Relaxed structures: In2Ga2SeTe3

A uniaxial stress strained In2Ga2SeTe3 along [010]. Positive strain is tensile. Indices refer to the conventional cell of the ordered crystal (Fmm2). On the tetragonal axes of the simpler crystal in which Se and Te aren't told apart, [010] is of the type <110>. The atoms and the rest of the lattice relaxed, so that the only stress is the imposed one.

In2Ga2SeTe3 (Fmm2), unstable to distortion according to a learned potential, relaxed in LAK (VASP):
{"group": "Fmm2", "cell": {"a": 6.86, "b": 12.442, "c": 12.458}, "sites": [["Ga", "8d", 0.2425, 0, 0.9986], ["In", "8b", 0.25, 0.25, 0.2435], ["Se", "4a", 0, 0, 0.8532], ["Te", "4a", 0, 0, 0.168], ["Te", "8c", 0, 0.163, 0.4972]]}

In2Ga2SeTe3 (Fmm2), +1.5% uniaxial strain along [010], relaxed in PBE (VASP):
{"group": "Fmm2", "cell": {"a": 6.7, "b": 12.142, "c": 12.032}, "sites": [["Ga", "8d", 0.2431, 0, 0.0027], ["In", "8b", 0.25, 0.25, 0.2536], ["Se", "4a", 0, 0, 0.1562], ["Te", "4a", 0, 0, 0.8253], ["Te", "8c", 0, 0.1696, 0.503]]}

In2Ga2SeTe3 (Fmm2), +3% uniaxial strain along [010], relaxed in PBE (VASP):
{"group": "Fmm2", "cell": {"a": 6.688, "b": 12.321, "c": 11.984}, "sites": [["Ga", "8d", 0.2431, 0, 0.0024], ["In", "8b", 0.25, 0.25, 0.2541], ["Se", "4a", 0, 0, 0.1567], ["Te", "4a", 0, 0, 0.8243], ["Te", "8c", 0, 0.1675, 0.503]]}

In2Ga2SeTe3 (Fmm2), +4.5% uniaxial strain along [010], relaxed in PBE (VASP) (doubtful):
{"group": "Fmm2", "cell": {"a": 6.678, "b": 12.501, "c": 11.936}, "sites": [["Ga", "8d", 0.243, 0, 0.0022], ["In", "8b", 0.25, 0.25, 0.2545], ["Se", "4a", 0, 0, 0.1572], ["Te", "4a", 0, 0, 0.8234], ["Te", "8c", 0, 0.1654, 0.503]]}

In2Ga2SeTe3 (Fmm2), +4.5% uniaxial strain along [010], relaxed in LAK (VASP):
{"group": "Fmm2", "cell": {"a": 6.828, "b": 13.002, "c": 12.278}, "sites": [["Ga", "8d", 0.2421, 0, 0.0017], ["In", "8b", 0.25, 0.25, 0.2564], ["Se", "4a", 0, 0, 0.1493], ["Te", "4a", 0, 0, 0.8297], ["Te", "8c", 0, 0.1571, 0.5024]]}

In2Ga2SeTe3 (Fmm2), +4.5% uniaxial strain along [010], other dimensions held, relaxed in PBE (VASP):
{"group": "Fmm2", "cell": {"a": 6.714, "b": 12.501, "c": 12.08}, "sites": [["Ga", "8d", 0.243, 0, 0.002], ["In", "8b", 0.25, 0.25, 0.255], ["Se", "4a", 0, 0, 0.1547], ["Te", "4a", 0, 0, 0.8253], ["Te", "8c", 0, 0.1651, 0.503]]}
